Crystal record: KHgBr3 (R3c)

KHgBr3 was modelled from KAgBr3 (R3c) by replacing Ag by Hg.

VASP relaxed the cell in PBE, with PBE PAW potentials (K_sv, Br, Hg), a 520 eV cutoff, Gaussian smearing of 0.1 eV. That geometry also served for the hybrid HSE06 (VASP) and LAK (VASP). A copy was also relaxed with the machine-learned potential PET-OMat-S.

Computing times, on virtual CPUs of a shared server
Method | k-points | One run
PBE (VASP) | 5×5×5 | 2.8 min on 4 CPUs
LAK (VASP) | 5×5×5 | 9.4 min on 2 CPUs
HSE06 (VASP) | 3×3×3 | 6.2 min on 8 CPUs
PET-OMat-S | n/a | under 1 s on 1 CPU
One run is the wall time to compute the 10-atom cell from scratch, at fixed geometry with those k-points, plus any analysis of its bands, orbitals and charges, which differs between methods.

A machine-learned potential finds that this structure, once disturbed, distorts and gains at least 30 meV per atom. Spin-orbit coupling is left out of the properties listed below, though the crystal holds Hg. The formation energy's elemental references include the Br2 molecule.

Property | Method and value
Band gap (eV) | PBE gives 0.41, HSE06 gives 1.07, LAK gives 0.81
Formation energy (eV/atom) | PBE gives −1.024, PET-OMat-S gives −1.071
Volume per atom (Å³) | PBE gives 34.54, PET-OMat-S gives 34.47
Harmonic-mean electron mass (m_e) | PBE gives 0.364, LAK gives 0.333

In PBE the gap is direct; the valence edge is mainly Br p and Hg d; the conduction edge is mainly Br p and Hg s.

At 0 K, PET-OMat-S finds it unstable, with imaginary vibration at the zone centre (down to 55i cm⁻¹).

data_KHgBr3
_symmetry_space_group_name_H-M 'R3c'
_symmetry_Int_Tables_number 161
_cell_length_a 7.878
_cell_length_b 7.878
_cell_length_c 19.275
_cell_angle_alpha 90
_cell_angle_beta 90
_cell_angle_gamma 120
loop_
_atom_site_label
_atom_site_fract_x
_atom_site_fract_y
_atom_site_fract_z
K1 0 0 0.2789
Br1 0.0873 0.3461 0.0793
Hg1 0 0 0.0118

K has 6 Br at 3.33 to 3.45 Å; Hg has 6 Br at 2.78 to 2.98 Å.